Relaxed structures from a DFT study of C on Al's site in Y3Al5O12 (Ia-3d)

They can include metastable forms and reference structures, such as a clean host or a free molecule. Learned potentials proposed many of the starting structures, and made any amorphous part.

A periodic cell (Al19CO48Y12, charge +1), relaxed in r2SCAN:
80
Lattice="6.0052 6.0052 -6.0052 6.0052 6.0052 6.0052 6.0052 -6.0052 -6.0052" pbc="T T T"
O 11.724 0.713 -10.005
Al 10.52 0.014 -8.981
O 13.27 2.434 -8.577
O 9.334 1.183 -8.367
Al 11.999 2.993 -7.504
O 8.373 3.329 -7.229
O 7.77 -0.387 -6.595
O 6.81 -4.029 -6.415
O 12.564 4.242 -6.382
O 11.408 1.779 -6.345
C 6.65 5.13 -6.323
Al 9.179 4.4 -6.111
Y 14.865 4.556 -6.093
Al 9.003 -1.5 -5.997
Al 5.991 -0.066 -5.979
Y 9.005 1.451 -5.996
Al 11.975 -0.02 -5.945
O 5.792 4.322 -5.789
O 7.703 5.48 -5.675
O 6.589 1.768 -5.643
O 10.202 -0.366 -5.363
O 13.724 6.401 -5.373
O 8.461 -2.629 -4.77
O 14.374 2.654 -4.804
O 9.619 3.371 -4.793
Y 6.007 -3.141 -4.537
Al 6.116 2.963 -4.473
Y 12.002 3.01 -4.493
O 6.369 -0.61 -4.215
O 11.601 5.394 -4.241
O 12.329 0.567 -4.098
O 15.434 4.808 -3.688
O 8.617 1.239 -3.592
O 9.338 7.191 -3.638
O 4.812 2.469 -3.439
O 7.25 3.667 -3.378
O 13.192 8.364 -3.38
Al 9.002 -2.982 -3.023
Y 4.525 -0.032 -3.026
Al 7.489 0.001 -3.007
Al 9.006 3.036 -2.967
Al 15.033 3.047 -3.049
Al 10.471 5.972 -3.032
Y 13.524 5.963 -3.044
Al 15.008 8.962 -3.009
Y 10.439 0.063 -2.892
Y 7.46 6.097 -2.827
O 13.233 3.664 -2.685
O 4.757 -2.414 -2.602
O 10.796 2.442 -2.617
O 8.602 -1.233 -2.429
O 2.687 1.246 -2.445
O 9.35 4.804 -2.366
O 6.354 0.62 -1.798
O 11.622 6.542 -1.801
O 5.594 5.366 -1.711
Y 11.942 8.722 -1.589
Y 5.992 3.038 -1.491
Al 12.043 3.064 -1.503
O 8.359 2.668 -1.205
O 3.598 3.399 -1.242
O 9.659 8.643 -1.181
O 10.005 0.319 -0.737
O 4.199 -0.324 -0.616
O 7.77 6.389 -0.534
O 11.351 4.216 -0.351
Y 2.956 1.568 -0.058
Al 5.971 0.047 0.006
Al 8.959 1.498 -0.014
Y 9.013 4.492 0.022
Al 9.011 7.516 0.033
O 5.368 1.825 0.36
O 6.61 4.233 0.4
O 10.216 6.375 0.629
O 9.577 2.607 1.223
Al 5.988 3.02 1.497
O 8.61 4.769 2.447
O 4.815 3.628 2.683
Al 7.571 6.056 2.991
O 6.502 5.393 4.428

A periodic cell (Al19CO48Y12, charge -1), relaxed in r2SCAN:
80
Lattice="6.0052 6.0052 -6.0052 6.0052 6.0052 6.0052 6.0052 -6.0052 -6.0052" pbc="T T T"
O 11.681 0.81 -9.958
Al 9.067 2.941 -9.053
Al 10.521 -0.009 -8.992
O 13.3 2.431 -8.578
O 9.339 1.144 -8.404
Al 12.014 2.997 -7.522
O 8.602 3.233 -7.314
O 7.778 -0.393 -6.592
O 6.817 -3.96 -6.43
O 11.422 1.772 -6.363
O 12.575 4.232 -6.38
C 6.745 4.755 -6.244
Al 8.964 4.416 -6.074
Al 9.008 -1.515 -5.999
Y 9.029 1.454 -6.002
Y 15.01 4.579 -6.05
O 6.598 1.789 -5.634
O 7.66 5.577 -5.504
O 10.22 -0.379 -5.393
O 13.724 6.387 -5.368
O 8.477 -2.633 -4.757
O 14.373 2.652 -4.807
O 9.563 3.363 -4.798
Y 6.045 -3.098 -4.556
Al 6.041 3.033 -4.519
Y 11.994 3.017 -4.512
O 6.381 -0.583 -4.227
O 11.591 5.388 -4.23
O 12.352 0.552 -4.106
O 15.412 4.787 -3.657
O 8.637 1.224 -3.582
O 9.355 7.203 -3.624
O 4.793 2.44 -3.423
O 7.218 3.637 -3.376
O 13.229 8.374 -3.405
Y 4.512 -0.035 -3.026
Al 7.502 -0.002 -3.001
Al 8.986 3.032 -2.994
Al 15.01 3.02 -3.042
Al 10.485 5.998 -3.005
Y 13.513 5.984 -3.036
Y 10.49 0.05 -2.854
Y 7.454 6.077 -2.943
O 4.833 -2.408 -2.686
O 13.219 3.671 -2.702
O 10.788 2.466 -2.635
O 8.622 -1.232 -2.421
O 2.662 1.22 -2.438
O 9.35 4.808 -2.383
O 6.347 0.594 -1.79
O 11.646 6.585 -1.799
O 5.614 5.343 -1.739
Y 5.979 3.021 -1.506
Al 12.023 3.093 -1.519
Y 12.114 8.923 -1.534
O 8.326 2.689 -1.216
O 3.586 3.376 -1.242
O 9.676 8.659 -1.178
O 9.966 0.395 -0.773
O 4.145 -0.382 -0.605
O 7.775 6.388 -0.564
O 11.339 4.257 -0.372
Y 2.911 1.515 -0.05
Al 5.946 0.004 0.004
Al 8.914 1.522 -0.024
Y 9.006 4.514 0.003
Al 5.99 5.976 0.049
Al 11.996 5.994 0.008
Al 9.006 7.531 0.009
O 5.366 1.8 0.359
O 6.604 4.215 0.392
O 11.513 10.442 0.422
O 10.209 6.392 0.62
O 9.574 2.625 1.186
Al 5.987 2.998 1.502
O 8.629 4.772 2.429
O 4.829 3.627 2.677
Al 3.035 3.017 3.012
Al 7.526 5.987 3.07
O 6.467 5.347 4.427

A periodic cell (Al19CO48Y12, atomic moments summing to 0.7 μB), relaxed in r2SCAN:
80
Lattice="6.0052 6.0052 -6.0052 6.0052 6.0052 6.0052 6.0052 -6.0052 -6.0052" pbc="T T T"
O 11.771 0.287 -10.293
Al 10.511 -0.088 -9.016
O 13.195 2.356 -8.654
O 9.446 1.197 -8.476
Al 11.988 3.004 -7.527
O 8.448 3.333 -7.244
O 7.798 -0.349 -6.624
O 6.759 -3.979 -6.359
O 11.385 1.8 -6.388
O 12.565 4.237 -6.393
Y 14.889 4.562 -6.088
Al 9.01 -1.487 -6.011
Al 11.99 0.014 -5.974
Y 9.028 1.484 -5.984
Al 8.974 4.47 -6.022
O 6.613 1.818 -5.659
O 5.645 4.32 -5.503
O 10.222 -0.365 -5.404
C 6.234 5.547 -5.37
O 13.726 6.414 -5.365
O 7.638 5.528 -5.332
O 8.434 -2.605 -4.78
O 14.384 2.659 -4.813
O 9.576 3.386 -4.78
Y 6.074 -2.915 -4.572
Y 11.991 3.004 -4.503
Al 6.088 2.929 -4.43
O 6.379 -0.57 -4.243
O 12.372 0.669 -4.246
O 11.614 5.405 -4.231
O 15.384 4.769 -3.663
O 8.625 1.234 -3.598
O 9.341 7.201 -3.619
O 4.796 2.405 -3.378
O 13.252 8.417 -3.393
O 7.238 3.616 -3.31
Al 3.044 -3.016 -3.043
Y 4.498 0.013 -3.019
Al 7.506 0.008 -3.003
Al 9.015 3.001 -2.969
Al 14.987 3.009 -3.04
Al 10.515 6.023 -3.014
Y 13.513 6.025 -3.036
Y 10.549 -0.006 -2.89
Y 7.568 6.025 -2.83
O 4.804 -2.369 -2.662
O 13.218 3.663 -2.683
O 10.795 2.437 -2.618
O 2.622 1.215 -2.456
O 8.581 -1.263 -2.443
O 9.393 4.811 -2.375
O 6.351 0.597 -1.784
O 5.634 5.41 -1.768
O 11.653 6.642 -1.818
Y 5.989 3.007 -1.467
Al 12.026 3.069 -1.514
Y 12.059 9.079 -1.545
O 8.367 2.682 -1.188
O 3.585 3.384 -1.24
O 9.634 8.679 -1.194
O 9.979 0.312 -0.759
O 4.116 -0.337 -0.573
O 7.804 6.389 -0.579
O 11.374 4.292 -0.397
Y 2.881 1.539 -0.058
Al 5.947 0.028 0.014
Al 8.97 1.497 -0.021
Y 9.044 4.507 0.021
Al 12.006 6.047 -0.034
Al 9.023 7.538 0.012
O 5.372 1.806 0.362
O 6.597 4.239 0.386
O 10.238 6.418 0.606
O 9.674 2.593 1.188
Al 5.998 3.006 1.5
O 8.697 4.787 2.33
O 4.766 3.549 2.624
Al 7.514 5.981 2.916
Al 3.015 3.001 2.978
O 6.419 5.196 3.982

A periodic cell (Al19CO48Y12, charge +1), relaxed in r2SCAN:
80
Lattice="6.0052 6.0052 -6.0052 6.0052 6.0052 6.0052 6.0052 -6.0052 -6.0052" pbc="T T T"
Al 12.018 0.019 -11.981
O 11.681 0.626 -10.212
Al 10.554 0.005 -9.009
O 13.31 2.407 -8.623
O 9.378 1.196 -8.399
Al 12.05 3.008 -7.493
O 8.411 3.384 -7.202
O 7.739 -0.373 -6.62
O 6.619 -4.197 -6.4
O 11.427 1.761 -6.405
O 12.538 4.24 -6.282
Al 8.994 -1.505 -6.001
Y 9.021 1.512 -6.014
Al 9.033 4.512 -5.978
Y 15.017 4.503 -5.967
Al 6.027 -0.066 -5.864
O 6.535 1.742 -5.738
O 10.213 -0.368 -5.429
O 7.831 5.674 -5.381
O 13.736 6.35 -5.353
O 8.477 -2.693 -4.764
O 14.42 2.618 -4.799
O 9.667 3.368 -4.791
Y 6.011 -3.057 -4.492
Y 12.001 2.88 -4.501
Al 5.979 2.959 -4.543
O 6.409 -0.635 -4.169
O 12.367 0.596 -4.217
O 11.413 5.689 -4.088
O 8.638 1.218 -3.646
O 15.396 4.811 -3.618
O 9.7 7.08 -3.58
O 4.774 2.38 -3.391
O 7.208 3.541 -3.439
O 13.223 8.4 -3.367
C 10.783 6.453 -3.241
Al 3.015 -2.997 -3.004
Y 4.49 -0.017 -3.013
Al 7.517 0.038 -2.98
Y 10.505 0.041 -2.977
Al 8.993 3.004 -2.985
Al 15.013 3.014 -3.03
Y 7.627 5.929 -2.965
Y 13.549 6.004 -2.998
Al 9.025 -2.888 -2.95
O 13.188 3.662 -2.697
O 4.82 -2.422 -2.625
O 10.796 2.37 -2.618
O 8.637 -1.169 -2.354
O 2.616 1.231 -2.413
O 9.233 4.681 -2.289
O 11.392 6.695 -2.124
O 6.356 0.611 -1.802
O 5.69 5.378 -1.813
Y 6.021 3.023 -1.532
Al 12.006 3.037 -1.517
Y 12.033 9.113 -1.518
O 3.561 3.404 -1.253
O 8.339 2.524 -1.207
O 9.63 8.675 -1.214
O 4.217 -0.352 -0.623
O 10.213 0.362 -0.554
O 7.808 6.392 -0.588
O 11.446 4.237 -0.356
Al 5.98 0.063 -0.073
Y 2.993 1.508 -0.108
Y 9.026 4.484 -0.089
Al 8.977 1.479 0.042
Al 6.023 5.989 -0.022
Al 9.044 7.502 -0.017
O 5.391 1.826 0.337
O 6.624 4.229 0.358
O 11.421 10.235 0.376
O 10.258 6.362 0.586
O 9.617 2.626 1.221
Al 6.017 3.025 1.485
O 8.642 4.787 2.432
O 4.798 3.634 2.631
Al 7.504 6 3
O 6.373 5.422 4.233

A periodic cell (Al19CO48Y12, charge -1), relaxed in r2SCAN:
80
Lattice="6.0052 6.0052 -6.0052 6.0052 6.0052 6.0052 6.0052 -6.0052 -6.0052" pbc="T T T"
O 11.694 0.608 -10.21
Al 10.561 -0.01 -9.004
O 13.293 2.398 -8.613
O 9.407 1.194 -8.391
Al 12.046 2.99 -7.481
O 8.433 3.374 -7.182
O 7.737 -0.366 -6.641
O 6.608 -4.2 -6.397
O 11.423 1.755 -6.38
O 12.539 4.221 -6.271
Al 8.972 -1.497 -6.018
Y 9.002 1.496 -6.017
Al 9.038 4.505 -5.963
Y 15.008 4.498 -5.975
Al 6.023 6.005 -5.976
O 6.558 1.752 -5.703
O 10.192 -0.367 -5.437
O 7.837 5.667 -5.375
O 13.755 6.363 -5.372
O 8.431 -2.666 -4.789
O 14.406 2.614 -4.796
O 9.656 3.351 -4.776
Y 6.024 -3.038 -4.499
Y 11.98 2.902 -4.486
Al 5.98 2.964 -4.539
O 6.387 -0.614 -4.228
O 12.358 0.585 -4.202
O 11.443 5.806 -4.163
O 8.645 1.187 -3.635
O 15.395 4.804 -3.629
O 9.622 7.22 -3.509
O 4.77 2.388 -3.387
O 7.217 3.524 -3.447
C 11.061 7.005 -3.43
O 13.336 8.47 -3.364
Al 3.044 -2.991 -2.996
Y 4.503 0.008 -3.026
Al 7.506 -0.003 -3.008
Y 10.503 -0.016 -2.969
Al 8.984 2.98 -2.968
Al 15.001 3.022 -3.026
Y 7.718 5.956 -2.967
Y 13.481 6.043 -3.019
O 13.176 3.645 -2.695
O 4.837 -2.423 -2.625
O 10.786 2.356 -2.61
O 8.612 -1.209 -2.362
O 2.611 1.234 -2.413
O 9.176 4.627 -2.222
O 11.542 6.742 -2.03
O 6.361 0.556 -1.811
O 5.696 5.37 -1.798
Al 11.991 3.034 -1.516
Y 6.04 3.051 -1.515
Y 12.037 9.027 -1.544
O 3.53 3.412 -1.263
O 8.337 2.495 -1.195
O 9.621 8.675 -1.182
O 4.199 -0.382 -0.655
O 10.22 0.342 -0.562
O 7.785 6.367 -0.548
O 11.425 4.224 -0.359
Y 3.003 1.503 -0.087
Y 8.99 4.465 -0.05
Al 5.947 0.045 -0.027
Al 8.999 1.469 0.044
Al 6.007 5.93 0.012
Al 11.982 5.976 0.008
Al 9.025 7.491 -0.014
O 5.309 1.824 0.164
O 6.561 4.137 0.425
O 11.426 10.22 0.361
O 10.239 6.363 0.583
O 9.659 2.617 1.213
Al 5.898 2.767 1.587
O 8.684 4.806 2.431
O 4.775 3.727 2.649
Al 3.047 3.033 3.033
Al 7.511 5.984 3.001
O 6.396 5.419 4.244

A periodic cell (Al19CO48Y12, atomic moments summing to 0.7 μB), relaxed in r2SCAN:
80
Lattice="6.0052 6.0052 -6.0052 6.0052 6.0052 6.0052 6.0052 -6.0052 -6.0052" pbc="T T T"
O 11.684 0.618 -10.218
Al 10.555 0.001 -9.012
O 13.302 2.406 -8.624
O 9.384 1.199 -8.403
Al 12.05 3.005 -7.493
O 8.421 3.379 -7.199
O 7.74 -0.365 -6.628
O 6.616 -4.199 -6.399
O 11.425 1.769 -6.395
O 12.543 4.235 -6.281
Al 8.987 -1.497 -6.014
Y 9.013 1.509 -6.017
Al 9.037 4.51 -5.975
Y 15.016 4.501 -5.977
Al 6.021 6.014 -5.982
Al 6.007 -0.05 -5.915
O 6.551 1.747 -5.719
O 10.208 -0.364 -5.438
O 7.833 5.668 -5.385
O 13.755 6.356 -5.36
O 8.452 -2.673 -4.783
O 14.417 2.62 -4.801
O 9.656 3.358 -4.786
Y 6.018 -3.05 -4.498
Y 11.984 2.91 -4.492
Al 5.98 2.962 -4.542
O 6.398 -0.623 -4.193
O 12.363 0.599 -4.214
O 11.433 5.744 -4.142
O 8.642 1.196 -3.639
O 15.397 4.805 -3.623
O 9.64 7.171 -3.537
O 4.774 2.383 -3.389
O 7.21 3.531 -3.443
O 13.266 8.438 -3.385
C 10.942 6.763 -3.347
Al 3.023 -2.991 -3.007
Al 9.051 -2.955 -2.973
Y 4.496 -0.007 -3.013
Al 7.515 0.01 -2.985
Y 10.507 0.013 -2.98
Al 8.986 2.987 -2.976
Al 15.006 3.017 -3.029
Y 7.678 5.949 -2.977
Y 13.511 6.017 -3.01
O 13.184 3.651 -2.692
O 4.826 -2.421 -2.63
O 10.79 2.365 -2.612
O 8.639 -1.2 -2.369
O 2.617 1.234 -2.411
O 9.189 4.643 -2.253
O 11.478 6.733 -2.079
O 6.361 0.583 -1.798
O 5.693 5.382 -1.811
Y 6.029 3.038 -1.535
Al 11.998 3.037 -1.513
Y 12.038 9.068 -1.528
O 3.554 3.405 -1.256
O 8.335 2.51 -1.198
O 9.636 8.677 -1.202
O 4.21 -0.359 -0.636
O 10.219 0.352 -0.564
O 7.803 6.391 -0.577
O 11.437 4.233 -0.353
Y 3 1.506 -0.085
Y 9.021 4.487 -0.079
Al 5.966 0.058 -0.033
Al 8.992 1.473 0.04
Al 6.022 5.985 -0.017
Al 9.042 7.502 -0.018
O 5.367 1.844 0.265
O 6.611 4.214 0.369
O 11.425 10.226 0.365
O 10.253 6.367 0.589
O 9.634 2.627 1.212
Al 5.994 2.972 1.49
O 8.659 4.799 2.429
O 4.804 3.663 2.627
Al 7.508 6 2.997
O 6.383 5.419 4.23

A periodic cell (Al19CO48Y12, charge +1), relaxed in r2SCAN:
80
Lattice="6.0052 6.0052 -6.0052 6.0052 6.0052 6.0052 6.0052 -6.0052 -6.0052" pbc="T T T"
O 11.676 0.605 -10.219
Al 10.513 -0.016 -9.028
Al 9.01 2.971 -9.009
O 13.298 2.368 -8.633
O 9.353 1.177 -8.405
Al 12.046 2.99 -7.508
O 8.407 3.368 -7.228
O 7.727 -0.406 -6.639
O 6.612 -4.225 -6.406
O 11.439 1.747 -6.41
O 12.555 4.228 -6.308
Y 9.004 1.471 -6.064
Al 8.979 -1.532 -6.016
Al 9.029 4.488 -6.004
Y 15.009 4.497 -5.99
O 6.557 1.744 -5.729
O 10.203 -0.39 -5.445
O 7.827 5.648 -5.4
O 13.731 6.38 -5.404
O 8.466 -2.728 -4.781
O 14.41 2.605 -4.816
O 9.642 3.316 -4.828
Y 6.018 -3.053 -4.509
Y 12.007 2.913 -4.509
Al 6.04 2.983 -4.537
O 6.385 -0.639 -4.224
O 12.376 0.575 -4.241
O 11.38 5.531 -4.056
O 8.636 1.185 -3.645
O 15.358 4.795 -3.643
O 9.641 7.043 -3.489
O 4.818 2.409 -3.395
O 7.294 3.601 -3.41
O 13.202 8.375 -3.364
Al 9.05 2.943 -3.073
Y 4.509 -0.015 -3.018
Al 7.513 -0.023 -3.017
Y 10.509 -0.026 -3.02
Al 15.012 3.004 -3.039
Y 7.593 5.993 -3.02
C 10.513 6.004 -3.016
Y 13.441 5.991 -3.019
Al 9.063 9.007 -2.971
O 10.794 2.358 -2.654
O 13.193 3.609 -2.679
O 4.819 -2.437 -2.644
O 9.651 4.973 -2.54
O 8.637 -1.229 -2.393
O 2.639 1.207 -2.428
O 11.387 6.481 -1.988
O 6.387 0.604 -1.813
O 5.67 5.368 -1.829
Y 6.012 3.019 -1.528
Al 11.991 3.003 -1.52
Y 12.006 9.054 -1.527
O 8.467 2.693 -1.261
O 3.576 3.379 -1.259
O 9.646 8.659 -1.206
O 4.221 -0.383 -0.644
O 10.201 0.354 -0.597
O 7.826 6.332 -0.635
O 11.383 4.182 -0.351
Y 3.01 1.479 -0.085
Al 0.007 0 -0.001
Al 5.96 0.037 -0.041
Al 8.981 1.498 -0.021
Y 9.022 4.498 0.046
Al 11.972 5.94 0.017
Al 6.013 5.97 -0.033
Al 9.031 7.489 -0.032
O 5.375 1.799 0.316
O 6.617 4.192 0.363
O 11.442 10.23 0.37
O 10.229 6.356 0.611
O 9.587 2.599 1.218
Al 5.991 2.973 1.486
O 8.647 4.767 2.395
O 4.796 3.615 2.622
Al 7.509 5.989 2.985
O 6.374 5.396 4.208

A periodic cell (Al19CO48Y12, charge -1), relaxed in r2SCAN:
80
Lattice="6.0052 6.0052 -6.0052 6.0052 6.0052 6.0052 6.0052 -6.0052 -6.0052" pbc="T T T"
O 11.673 0.659 -10.204
Al 9.03 -2.964 -8.991
Al 10.512 0.04 -9.007
Al 8.978 3.02 -8.978
O 13.186 2.502 -8.576
O 9.349 1.23 -8.377
Al 11.963 3.072 -7.475
O 8.398 3.41 -7.211
O 7.787 -0.357 -6.585
O 6.545 -4.099 -6.409
O 11.432 1.799 -6.378
O 12.528 4.272 -6.282
Al 9.018 -1.457 -6.005
Al 12.015 0.01 -6.032
Al 5.998 0.083 -5.953
Y 8.985 1.523 -6.024
Al 9.01 4.534 -5.988
Y 15.012 4.535 -5.962
O 6.672 1.857 -5.519
O 10.234 -0.325 -5.407
O 7.771 5.662 -5.438
O 13.712 6.401 -5.368
O 8.335 -2.485 -4.782
O 14.413 2.642 -4.809
O 9.601 3.339 -4.812
Y 6.017 -2.978 -4.5
Y 12.075 2.898 -4.485
Al 6.041 3.099 -4.465
O 6.347 -0.554 -4.181
O 12.404 0.606 -4.238
O 11.362 5.316 -4.012
O 9.156 7.395 -3.752
O 8.633 1.204 -3.601
O 15.377 4.835 -3.603
O 13.207 8.448 -3.358
O 4.818 2.482 -3.345
O 7.287 3.674 -3.328
Al 8.967 -2.962 -3.012
Al 7.5 0.012 -2.997
Y 10.502 -0.018 -2.996
Y 4.491 0.052 -2.987
Al 9.008 2.927 -3.038
Y 7.646 6.098 -3.042
Y 13.378 6.038 -2.9
C 10.928 4.863 -2.843
O 4.752 -2.348 -2.613
O 10.781 2.318 -2.649
O 13.294 3.591 -2.646
O 9.62 4.84 -2.612
O 2.658 1.246 -2.414
O 8.619 -1.174 -2.346
O 6.383 0.656 -1.789
O 5.646 5.43 -1.792
Al 11.912 3.235 -1.564
O 11.775 6.785 -1.627
Y 6.006 3.077 -1.485
Y 11.961 8.965 -1.474
O 8.448 2.71 -1.203
O 3.639 3.405 -1.185
O 9.591 8.698 -1.21
O 4.218 -0.331 -0.588
O 10.174 0.396 -0.557
O 7.841 6.351 -0.637
O 11.323 4.283 -0.24
Al 5.977 0.067 -0.066
Al 11.996 0.081 -0.012
Al 8.959 1.527 0.034
Al 9.024 7.53 -0.033
Y 2.978 1.558 0.08
Y 9.022 4.542 0.119
O 5.411 1.801 0.378
O 6.595 4.234 0.392
O 11.4 10.271 0.387
O 10.211 6.443 0.673
O 9.563 2.636 1.261
Al 5.975 3.015 1.529
O 8.627 4.823 2.411
O 4.765 3.655 2.634
Al 7.506 6.051 3.029
O 6.351 5.477 4.221

A periodic cell (Al39CO96Y24, charge +1), relaxed in r2SCAN:
160
Lattice="0 0 -12.0104 0 12.0104 0 12.0104 0 0" pbc="T T T"
Al 8.978 1.491 -12.007
Al 3.017 4.485 -12
Y 2.984 7.496 -12.008
Al 3.017 10.503 -11.989
Y 9.007 10.497 -12.007
Al 12.009 12.004 -12
O 5.395 1.818 -11.675
O 6.619 4.223 -11.65
O 0.587 7.772 -11.659
O 11.396 10.217 -11.648
O 7.737 0.359 -11.386
O 4.223 5.626 -11.402
O 10.22 6.358 -11.408
O 1.813 11.659 -11.391
O 9.597 2.619 -10.798
O 2.475 3.292 -10.779
O 8.391 8.627 -10.804
O 3.648 9.372 -10.79
Y 0.012 2.965 -10.52
Al 6.015 3.016 -10.526
Y 5.985 8.902 -10.502
Al 11.985 8.983 -10.526
O 11.665 0.608 -10.229
O 0.377 5.378 -10.227
O 6.371 6.607 -10.226
O 5.416 11.668 -10.107
O 3.692 1.051 -9.606
O 8.64 4.777 -9.607
O 2.634 7.224 -9.632
O 9.378 10.803 -9.625
O 7.215 2.383 -9.377
O 4.799 3.614 -9.38
O 10.771 8.388 -9.387
O 1.189 9.568 -9.411
C 4.778 0.428 -9.263
Al 9.022 2.992 -9.016
Al 3.016 3.108 -8.966
Al 1.49 6.029 -9.016
Y 4.494 6.041 -8.993
Al 7.509 5.998 -9.013
Y 10.508 5.995 -9.013
Al 2.981 9.013 -8.983
Al 9.002 9.001 -9.02
Y 1.61 11.927 -8.978
Y 7.546 12.003 -9.015
Al 10.549 12 -9.019
O 1.302 2.369 -8.659
O 10.826 3.56 -8.651
O 7.184 9.661 -8.689
O 4.792 8.378 -8.624
O 9.377 1.186 -8.411
O 2.633 4.827 -8.402
O 8.62 7.225 -8.412
O 3.224 10.688 -8.289
O 5.392 0.679 -8.151
O 6.372 5.402 -7.795
O 0.349 6.597 -7.801
O 11.68 11.386 -7.812
Al 0.05 2.97 -7.526
Y 6.023 3.095 -7.523
Y 0.003 8.993 -7.517
Al 5.998 9.037 -7.513
O 3.622 2.656 -7.236
O 8.405 3.371 -7.231
O 2.339 8.543 -7.21
O 9.565 9.39 -7.239
O 1.787 0.387 -6.596
O 10.219 5.633 -6.624
O 4.22 6.365 -6.59
O 7.726 11.66 -6.642
O 11.411 1.773 -6.398
O 0.618 4.2 -6.389
O 6.602 7.808 -6.386
O 5.435 10.254 -6.368
Y 3.006 10.494 -6.089
Al 3.025 1.499 -6.028
Y 9.026 1.508 -6.027
Y 3.002 4.508 -5.984
Al 9.008 4.508 -6.012
Al 6.006 6.02 -5.999
Al 12.005 5.995 -6.013
Al 2.991 7.486 -5.981
Y 9.008 7.515 -6.012
Al 8.969 10.516 -6.021
Al 0.006 11.998 -6.018
Al 6.018 11.954 -5.863
O 6.543 1.752 -5.722
O 5.413 4.222 -5.636
O 11.391 7.787 -5.639
O 0.595 10.219 -5.647
O 4.247 0.366 -5.429
O 7.793 5.644 -5.407
O 1.777 6.352 -5.379
O 10.195 11.643 -5.436
O 2.412 2.623 -4.804
O 9.61 3.36 -4.808
O 3.614 8.637 -4.792
O 8.386 9.39 -4.788
Al 5.992 2.975 -4.531
Y 12.006 2.991 -4.52
Y 5.987 8.981 -4.492
Al 12.002 9.008 -4.512
O 0.345 0.597 -4.222
O 11.625 5.387 -4.231
O 5.64 6.619 -4.211
O 6.385 11.387 -4.172
O 8.626 1.204 -3.636
O 3.374 4.789 -3.618
O 9.364 7.223 -3.604
O 2.627 10.797 -3.596
O 4.785 2.382 -3.388
O 7.215 3.581 -3.407
O 1.206 8.402 -3.376
O 10.783 9.618 -3.377
Al 7.518 0.002 -2.98
Al 2.996 3.006 -3.027
Al 8.999 2.992 -3.018
Y 1.491 5.995 -3.006
Al 4.496 6.008 -3.003
Y 7.506 6.001 -3.002
Al 10.499 5.997 -3.014
Al 2.99 9.014 -3.005
Al 8.999 9.01 -2.999
Al 1.483 12.002 -3.015
Y 4.48 11.994 -3.014
Y 10.506 12.008 -3.003
O 1.206 3.6 -2.654
O 10.78 2.389 -2.646
O 7.208 8.427 -2.608
O 4.779 9.621 -2.623
O 2.621 1.214 -2.412
O 9.366 4.777 -2.411
O 3.359 7.218 -2.399
O 8.63 10.796 -2.363
O 6.369 0.618 -1.802
O 5.633 5.39 -1.798
O 11.635 6.589 -1.795
O 0.36 11.41 -1.783
Y 6.002 3.03 -1.528
Al 11.999 2.997 -1.522
Y -0.001 9.005 -1.511
Al 5.986 9.033 -1.478
O 8.386 2.616 -1.226
O 3.598 3.378 -1.242
O 9.614 8.636 -1.212
O 2.394 9.378 -1.198
O 10.2 0.363 -0.588
O 1.786 5.603 -0.591
O 7.792 6.366 -0.614
O 4.209 11.656 -0.621
O 0.609 1.783 -0.393
O 11.396 4.196 -0.37
O 5.403 7.774 -0.382
O 6.515 10.254 -0.275
Al 5.977 0.062 -0.08
Y 2.975 1.493 -0.106
Y 9.006 4.492 -0.014
Al 6.004 5.993 -0.014
Al 12.008 5.984 -0.006
Al 9.008 7.492 -0.007
